Relaxed structures: CrBr2

In CrBr2, every Cr atom was replaced by Mn, Co, Sn or Pb. Each began in the structure of CrBr2, and the atoms and the lattice relaxed within its symmetry.

CrBr2 (P-1), spin-polarized, relaxed in rev-vdW-DF2 (VASP):
{"group": "P-1", "cell": {"a": 3.584, "b": 3.937, "c": 6.213, "alpha": 93.81, "beta": 90.57, "gamma": 116.17}, "sites": [["Br", "2i", 0.3501, 0.7033, 0.7548], ["Cr", "1a", 0, 0, 0]]}

CoBr2 (C2/m), spin-polarized, relaxed in rev-vdW-DF2 (VASP):
{"group": "C2/m", "cell": {"a": 6.421, "b": 3.691, "c": 5.926, "beta": 90.27}, "sites": [["Br", "4i", 0.1654, 0.5, 0.2357], ["Co", "2a", 0, 0, 0]]}

PbBr2 (P-3m1), relaxed in rev-vdW-DF2 (VASP):
{"group": "P-3m1", "cell": {"a": 4.414, "c": 6.282}, "sites": [["Br", "2d", "1/3", "2/3", 0.2691], ["Pb", "1a", 0, 0, 0]]}

MnBr2 (P-1), held on the lattice of CrBr2, spin-polarized, relaxed in rev-vdW-DF2 (VASP):
{"group": "P-1", "cell": {"a": 3.584, "b": 3.936, "c": 6.213, "alpha": 93.8, "beta": 90.57, "gamma": 116.17}, "sites": [["Br", "2i", 0.3156, 0.6326, 0.7558], ["Mn", "1a", 0, 0, 0]]}
